Relaxed structures: LaLuO3

Films of LaLuO3 with (100) faces were cut to different thicknesses. Each has the bulk's composition, and bare surfaces. Indices refer to the conventional cell of the ordered crystal (Pnma). The in-plane lattice was held at the bulk's, and all atoms relaxed.

LaLuO3 (Pnma), relaxed in PBE (VASP):
{"group": "Pnma", "cell": {"a": 6.008, "b": 8.399, "c": 5.824}, "sites": [["La", "4c", 0.0477, 0.25, 0.9853], ["Lu", "4b", 0, 0, 0.5], ["O", "4c", 0.0504, 0.75, 0.62], ["O", "8d", 0.1973, 0.564, 0.1959]]}

The (100) surface of LaLuO3 (Pnma), 6.0 Å film, relaxed in PBE (VASP):
20
Lattice="8.3993 0 0 0 5.8238 0 0 0 18.3742" pbc="T T F"
O 4.344 1.934 6.796
O 8.255 1.934 6.796
La 2.1 2.701 7.31
O 6.299 5.136 7.485
La 6.299 2.848 7.764
Lu 4.299 0.101 7.884
Lu 8.3 0.101 7.884
O 2.1 0.55 8.054
O 0.561 3.995 8.727
O 3.638 3.995 8.727
O 4.761 1.083 9.647
O 7.838 1.083 9.647
O 6.299 3.462 10.32
Lu 0.099 3.013 10.49
Lu 4.1 3.013 10.49
La 2.1 5.76 10.61
O 2.1 2.224 10.889
La 6.299 5.612 11.064
O 0.144 4.846 11.578
O 4.055 4.846 11.578

The (100) surface of LaLuO3 (Pnma), 9.0 Å film, relaxed in PBE (VASP):
30
Lattice="8.3993 0 0 0 5.8238 0 0 0 21.3783" pbc="T T F"
O 4.352 2.091 6.856
O 8.247 2.091 6.856
O 6.299 5.199 7.374
La 2.1 2.823 7.507
Lu 4.311 0.155 7.754
Lu 8.288 0.155 7.754
O 2.1 0.529 7.86
La 6.299 2.946 7.852
O 0.551 4.14 8.887
O 3.649 4.14 8.887
O 4.706 1.11 9.551
O 7.893 1.11 9.551
La 2.1 5.694 10.317
O 6.299 3.603 10.471
Lu 0 2.912 10.689
Lu 4.2 2.912 10.689
O 2.1 2.221 10.908
La 6.299 0.13 11.062
O 0.506 4.714 11.828
O 3.694 4.714 11.828
O 4.751 1.684 12.492
O 7.848 1.684 12.492
La 2.1 2.878 13.527
O 6.299 5.295 13.519
Lu 0.112 5.669 13.624
Lu 4.088 5.669 13.624
La 6.299 3.001 13.871
O 2.1 0.625 14.004
O 0.152 3.733 14.522
O 4.047 3.733 14.522

The (100) surface of LaLuO3 (Pnma), 12.0 Å film, relaxed in PBE (VASP):
40
Lattice="8.3993 0 0 0 5.8238 0 0 0 24.3824" pbc="T T F"
O 4.343 2.047 6.863
O 8.255 2.047 6.863
O 6.299 5.171 7.347
La 2.1 2.778 7.513
Lu 4.308 0.113 7.775
Lu 8.291 0.113 7.775
La 6.299 2.917 7.802
O 2.1 0.495 7.887
O 0.559 4.104 8.885
O 3.64 4.104 8.885
O 4.713 1.036 9.584
O 7.886 1.036 9.584
O 6.299 3.585 10.342
La 2.1 5.636 10.366
Lu 4.229 2.889 10.651
Lu 8.37 2.889 10.651
O 2.1 2.19 10.866
La 6.299 0.035 11.076
O 0.533 4.614 11.899
O 3.667 4.614 11.899
O 4.733 1.702 12.483
O 7.866 1.702 12.483
La 2.1 2.947 13.306
O 6.299 5.102 13.516
Lu 0.03 5.8 13.731
Lu 4.17 5.8 13.731
O 2.1 0.673 14.041
La 6.299 2.724 14.016
O 0.513 3.948 14.798
O 3.686 3.948 14.798
O 4.759 1.192 15.497
O 7.84 1.192 15.497
O 6.299 3.407 16.495
La 2.1 0.005 16.58
Lu 0.108 3.025 16.607
Lu 4.091 3.025 16.607
La 6.299 5.69 16.87
O 2.1 2.259 17.035
O 0.144 4.959 17.519
O 4.056 4.959 17.519
